Tetragonal FeGa2S4 from first principles

FeGa2S4 was derived from FeGa2Te4 (P-42m; itself made from FeGa2Se4 by substitution) by replacing Te by S.

The DFT code relaxed the cell in PBEsol, with the DFT code's soft PAW datasets, plane waves to 420 eV, Gaussian smearing of 0.1 eV. That geometry also served for r2SCAN. A copy was also relaxed with the machine-learned potential PET-OMat-S.

Computing times, on virtual CPUs of a shared Intel Xeon (Granite Rapids) server
Method | k-points | One run
PBEsol | 7×7×7 | 2 min on 1 CPU
r2SCAN | 7×7×7 | 2.8 min on 1 CPU
PET-OMat-S | n/a | under 1 s on 1 CPU
One run is the wall time to compute the 7-atom cell from scratch, at fixed geometry with those k-points, plus any analysis of its bands, orbitals and charges, which differs between methods.

The density of states is a broadened average over interpolated bands, and can be 20% or more from the value at the Fermi level itself. The formation energy's elemental references include the S8 molecule. Bulk FeGa2S4 was computed with parallel spins. At its relaxed geometry under PBEsol, the lower of two antiparallel starts ends about 15 meV per magnetic atom lower, so the moment, gap and stability given are not the ground state's.

data_FeGa2S4
_symmetry_space_group_name_H-M 'P-42m'
_symmetry_Int_Tables_number 111
_cell_length_a 5.138
_cell_length_b 5.138
_cell_length_c 5.335
_cell_angle_alpha 90
_cell_angle_beta 90
_cell_angle_gamma 90
loop_
_atom_site_label
_atom_site_fract_x
_atom_site_fract_y
_atom_site_fract_z
Fe1 0 0 0
Ga1 0 0.5 0.5
S1 0.2584 0.2584 0.2375

Property | Method and value
Band gap (eV) | PBEsol gives 0.00, r2SCAN gives 0.19
Formation energy (eV/atom) | PBEsol gives −0.567, PET-OMat-S gives −0.549
Spin moment per atom (μB) | PBEsol gives 0.57, r2SCAN gives 0.57
Volume per atom (Å³) | PBEsol gives 20.12, PET-OMat-S gives 21.18
Bulk modulus (GPa) | PET-OMat-S gives 48
Density of states at E_F (states/eV per atom) | PBEsol gives 0.28

It has no band gap in PBEsol, and the states at the Fermi level are mainly Fe d.

At 0 K, PET-OMat-S finds no imaginary vibration in a supercell of 56 atoms.